Relaxed structures: Cs3RbCd2Pb2

One point defect at a time was put into Cs3RbCd2Pb2: Pb-on-Cd antisite; Cs vacancy (site 3 of 3); Pb vacancy (site 2 of 2). The perfect cell has 32 atoms. Its lattice was held, and the atoms relaxed.

Cs3RbCd2Pb2 (Pm), relaxed in r2SCAN+rVV10:
{"group": "Pm", "cell": {"a": 7.225, "b": 6.904, "c": 7.526, "beta": 107.1}, "sites": [["Cd", "2c", 0.479, 0.2486, 0.815], ["Cs", "1a", 0.0108, 0, 0.0008], ["Cs", "1a", 0.6633, 0, 0.3301], ["Cs", "1b", 0.9447, 0.5, 0.6421], ["Pb", "1a", 0.2253, 0, 0.5571], ["Pb", "1b", 0.7139, 0.5, 0.0852], ["Rb", "1b", 0.2859, 0.5, 0.3093]]}

A neutral Pb-on-Cd antisite in Cs3RbCd2Pb2 (Pm), 32-atom cell, relaxed in r2SCAN:
32
Lattice="5.1402 7.0216 7.2408 -5.1402 7.0216 -7.2408 -9.524 0 7.3514" pbc="T T T"
Pb -4.716 7.004 -3.202
Cd -3.43 8.667 -1.306
Cd -3.393 5.376 -1.243
Cs -7.253 7.008 0.066
Pb -2.154 3.54 0.732
Pb -2.249 10.366 0.678
Rb 1.353 10.637 2.171
Rb 1.483 3.414 2.323
Rb -5.892 3.52 2.264
Rb -5.895 10.499 2.317
Cs -10.539 7.007 2.46
Cs -3.12 6.978 2.54
Pb -6.886 6.987 4.138
Pb 0.601 6.909 4.212
Cs -1.919 10.663 4.598
Cs -9.163 3.548 4.697
Cs -1.797 3.41 4.772
Cs -9.117 10.491 4.764
Pb 1.521 9.344 5.682
Cd -5.614 1.764 5.983
Cd 1.723 4.987 5.967
Cd -5.604 5.252 5.992
Cd -5.606 8.741 5.969
Cd -5.62 12.321 5.962
Cs 5.053 7.08 7.122
Cs -2.099 7.037 7.284
Cs -9.419 6.98 7.431
Pb -4.485 3.505 7.937
Pb -4.521 10.534 7.886
Cs 1.924 7.039 9.511
Cs -5.363 7.035 9.701
Pb -1.727 7.052 11.349

A neutral Pb-on-Cd antisite in Cs3RbCd2Pb2 (Pm), 32-atom cell, relaxed in PBEsol:
32
Lattice="5.0926 6.8682 7.1276 -5.0926 6.8682 -7.1276 -9.3889 0 7.2031" pbc="T T T"
Pb -4.7 6.843 -3.183
Cd -3.393 8.478 -1.291
Cd -3.359 5.263 -1.223
Cs -7.164 6.85 0.04
Pb -2.08 3.471 0.749
Pb -2.205 10.18 0.664
Rb 1.372 10.38 2.134
Rb -5.782 3.441 2.197
Rb -5.789 10.276 2.249
Rb 1.507 3.341 2.263
Cs -10.415 6.848 2.404
Cs -3.118 6.843 2.483
Pb -6.844 6.832 4.034
Pb 0.527 6.773 4.061
Cs -1.865 10.396 4.518
Cs -9.029 3.456 4.599
Cs -1.747 3.346 4.692
Cs -8.99 10.269 4.66
Pb 1.504 9.11 5.635
Cd 1.709 4.928 5.832
Cd -5.525 12.047 5.843
Cd -5.52 1.726 5.864
Cd -5.517 5.136 5.874
Cd -5.518 8.544 5.853
Cs 5.009 6.916 7.039
Cs -2.057 6.875 7.156
Cs -9.312 6.835 7.257
Pb -4.362 3.428 7.814
Pb -4.409 10.299 7.772
Cs 1.91 6.883 9.408
Cs -5.292 6.875 9.535
Pb -1.735 6.896 11.142

A neutral Pb-on-Cd antisite in Cs3RbCd2Pb2 (Pm), 32-atom cell, relaxed in r2SCAN+rVV10:
32
Lattice="5.0656 6.904 7.1561 -5.0656 6.904 -7.1561 -9.3833 0 7.2636" pbc="T T T"
Pb -4.661 6.879 -3.201
Cd -3.378 8.514 -1.299
Cd -3.343 5.289 -1.229
Cs -7.132 6.891 0.062
Pb -2.221 10.214 0.676
Pb -2.104 3.484 0.757
Rb 1.33 10.435 2.144
Rb -5.808 3.461 2.22
Rb 1.468 3.36 2.285
Rb -5.82 10.326 2.285
Cs -10.382 6.885 2.437
Cs -3.083 6.869 2.514
Pb 0.555 6.809 4.104
Pb -6.805 6.868 4.063
Cs -1.898 10.469 4.545
Cs -9.042 3.484 4.644
Cs -1.777 3.363 4.721
Cs -8.995 10.321 4.706
Pb 1.507 9.169 5.637
Cd -5.525 1.736 5.914
Cd 1.69 4.936 5.877
Cd -5.517 5.164 5.919
Cd -5.515 8.589 5.897
Cd -5.529 12.112 5.894
Cs 4.995 6.953 7.056
Cs -2.048 6.912 7.204
Cs -9.271 6.869 7.336
Pb -4.43 10.352 7.821
Pb -4.393 3.45 7.87
Cs 1.9 6.916 9.428
Cs -5.281 6.915 9.598
Pb -1.72 6.934 11.2

A neutral Cs vacancy (site 3 of 3) in Cs3RbCd2Pb2 (Pm), 32-atom cell, spin-polarized, relaxed in r2SCAN:
31
Lattice="5.1402 7.0216 7.2408 -5.1402 7.0216 -7.2408 -9.524 0 7.3514" pbc="T T T"
Pb -4.683 7.081 -3.314
Cd -3.587 5.297 -1.397
Cd -3.405 8.762 -1.403
Cs -7.153 6.968 0.066
Pb -2.339 10.532 0.554
Pb -2.808 3.511 0.662
Rb 1.457 10.532 2.129
Rb 1.554 3.511 2.278
Cs -3.163 7.032 2.347
Rb -5.909 10.532 2.311
Cs -10.41 6.842 2.623
Rb -6.396 3.511 2.837
Pb 0.457 6.962 3.926
Pb -6.734 7.089 4.186
Cs -1.843 3.511 4.62
Cs -1.792 10.532 4.617
Cs -9.125 10.532 4.813
Cd 1.735 5.281 5.838
Cd 1.553 8.747 5.844
Cd -5.552 8.823 6.036
Cd -5.552 12.242 6.036
Cd -5.563 1.706 6.1
Cd -5.563 5.315 6.1
Cs -9.495 0.42 7.128
Cs -9.495 6.602 7.128
Cs -2.013 7.075 7.307
Pb -4.337 10.532 7.915
Pb -4.413 3.511 7.967
Cs 1.977 7.011 9.588
Cs -5.269 7.201 9.864
Pb -1.594 6.955 11.426

A neutral Cs vacancy (site 3 of 3) in Cs3RbCd2Pb2 (Pm), 32-atom cell, spin-polarized, relaxed in PBEsol:
31
Lattice="5.0926 6.8682 7.1276 -5.0926 6.8682 -7.1276 -9.3889 0 7.2031" pbc="T T T"
Pb -4.672 6.924 -3.285
Cd -3.541 5.181 -1.367
Cd -3.362 8.572 -1.382
Cs -7.082 6.812 0.045
Pb -2.255 10.302 0.567
Pb -2.72 3.434 0.69
Rb 1.472 10.302 2.073
Rb 1.572 3.434 2.226
Rb -5.793 10.302 2.229
Cs -3.147 6.88 2.324
Cs -10.296 6.691 2.564
Rb -6.281 3.434 2.758
Pb 0.421 6.813 3.842
Pb -6.694 6.943 4.064
Cs -1.806 3.434 4.547
Cs -1.757 10.302 4.537
Cs -8.986 10.302 4.696
Cd 1.731 5.165 5.745
Cd 1.552 8.555 5.761
Cd -5.466 8.638 5.911
Cd -5.466 11.966 5.911
Cd -5.482 1.652 5.972
Cd -5.482 5.216 5.972
Cs -9.366 0.38 6.986
Cs -9.366 6.489 6.986
Cs -1.989 6.925 7.173
Pb -4.31 3.434 7.833
Pb -4.233 10.302 7.8
Cs 1.946 6.856 9.451
Cs -5.204 7.045 9.692
Pb -1.602 6.793 11.192

A neutral Cs vacancy (site 3 of 3) in Cs3RbCd2Pb2 (Pm), 32-atom cell, spin-polarized, relaxed in r2SCAN+rVV10:
31
Lattice="5.0656 6.904 7.1561 -5.0656 6.904 -7.1561 -9.3833 0 7.2636" pbc="T T T"
Pb -4.641 6.954 -3.296
Cd -3.517 5.199 -1.382
Cd -3.352 8.618 -1.401
Cs -7.041 6.856 0.071
Pb -2.278 10.356 0.562
Pb -2.705 3.452 0.677
Rb 1.439 10.356 2.097
Rb 1.46 3.452 2.18
Cs -3.123 6.922 2.324
Rb -5.817 10.356 2.272
Cs -10.26 6.736 2.62
Rb -6.239 3.452 2.775
Pb 0.425 6.854 3.86
Pb -6.644 6.978 4.109
Cs -1.826 3.452 4.573
Cs -1.782 10.356 4.558
Cs -9.012 10.356 4.73
Cd 1.713 5.19 5.755
Cd 1.549 8.609 5.774
Cd -5.484 1.675 6.032
Cd -5.484 5.229 6.032
Cd -5.481 8.676 5.986
Cd -5.481 12.036 5.986
Cs -9.357 0.363 7.053
Cs -9.357 6.541 7.053
Cs -1.975 6.952 7.227
Pb -4.34 3.452 7.905
Pb -4.245 10.356 7.861
Cs 1.943 6.886 9.48
Cs -5.194 7.072 9.776
Pb -1.579 6.83 11.265

A neutral Pb vacancy (site 2 of 2) in Cs3RbCd2Pb2 (Pm), 32-atom cell, relaxed in r2SCAN:
31
Lattice="5.1402 7.0216 7.2408 -5.1402 7.0216 -7.2408 -9.524 0 7.3514" pbc="T T T"
Pb -4.618 6.988 -3.237
Cd -3.426 5.221 -1.346
Cd -3.442 8.773 -1.346
Cs -7.13 7.122 0.035
Pb -2.285 3.511 0.631
Pb -2.39 10.532 0.638
Rb 1.447 3.511 2.218
Rb 1.331 10.532 2.165
Rb -5.968 10.532 2.336
Cs -10.486 6.998 2.38
Cs -3.181 7.037 2.435
Cs -3.181 14.028 2.435
Rb -5.744 3.511 2.464
Pb 0.522 7.055 4.004
Pb -6.848 7.079 4.222
Cs -1.757 3.511 4.642
Cs -9.32 10.532 4.681
Cs -1.912 10.532 4.711
Cs -9.065 3.511 4.927
Cd 1.698 5.271 5.895
Cd 1.714 8.823 5.895
Cd -5.553 1.727 6.003
Cd -5.553 5.294 6.003
Cd -5.8 9.123 5.992
Cd -5.8 11.942 5.992
Cs -1.989 6.921 7.275
Cs -9.53 7.044 7.335
Cs -9.53 14.021 7.335
Pb -4.418 3.511 7.901
Cs -5.346 7.046 9.621
Pb -1.708 6.964 11.463

A neutral Pb vacancy (site 2 of 2) in Cs3RbCd2Pb2 (Pm), 32-atom cell, relaxed in PBEsol:
31
Lattice="5.0926 6.8682 7.1276 -5.0926 6.8682 -7.1276 -9.3889 0 7.2031" pbc="T T T"
Pb -4.618 6.846 -3.207
Cd -3.397 5.099 -1.327
Cd -3.404 8.6 -1.327
Cs -7.063 6.943 0.007
Cs -0.014 6.889 -0.007
Cs -0.014 13.715 -0.007
Pb -2.216 3.434 0.648
Pb -2.283 10.302 0.653
Rb 1.363 10.302 2.126
Rb 1.46 3.434 2.17
Rb -5.839 10.302 2.235
Rb -5.649 3.434 2.393
Cs -10.388 6.853 2.359
Cs -3.158 6.883 2.394
Pb 0.475 6.891 3.92
Pb -6.814 6.923 4.09
Cs -1.735 3.434 4.557
Cs -9.156 10.302 4.596
Cs -1.851 10.302 4.598
Cs -8.937 3.434 4.843
Cd 1.689 5.136 5.8
Cd 1.696 8.637 5.8
Cd -5.476 1.656 5.899
Cd -5.476 5.212 5.899
Cd -5.665 8.895 5.86
Cd -5.665 11.71 5.86
Cs -1.97 6.793 7.135
Pb -4.321 3.434 7.774
Cs -5.295 6.883 9.487
Cs 1.935 6.854 9.522
Pb -1.721 6.813 11.217

A neutral Pb vacancy (site 2 of 2) in Cs3RbCd2Pb2 (Pm), 32-atom cell, relaxed in r2SCAN+rVV10:
31
Lattice="5.0656 6.904 7.1561 -5.0656 6.904 -7.1561 -9.3833 0 7.2636" pbc="T T T"
Pb -4.553 6.887 -3.247
Cd -3.364 5.159 -1.343
Cd -3.393 8.618 -1.321
Cs -6.99 7.023 0.041
Pb -2.254 3.452 0.631
Pb -2.37 10.356 0.675
Rb 1.327 10.356 2.094
Rb 1.43 3.452 2.152
Cs -10.316 6.865 2.333
Rb -5.89 10.356 2.346
Rb -5.693 3.452 2.407
Cs -3.137 6.912 2.433
Cs -3.137 13.8 2.433
Pb 0.512 6.921 3.909
Pb -6.77 6.976 4.165
Cs -1.731 3.452 4.572
Cs -9.218 10.356 4.633
Cs -1.867 10.356 4.673
Cs -8.966 3.452 4.813
Cd 1.673 5.189 5.835
Cd 1.701 8.649 5.813
Cd -5.466 1.7 5.926
Cd -5.466 5.203 5.926
Cd -5.721 8.953 5.999
Cd -5.721 11.759 5.999
Cs -1.924 6.785 7.197
Cs -9.39 6.926 7.242
Cs -9.39 13.786 7.242
Pb -4.316 3.452 7.82
Cs -5.251 6.943 9.489
Pb -1.704 6.832 11.321
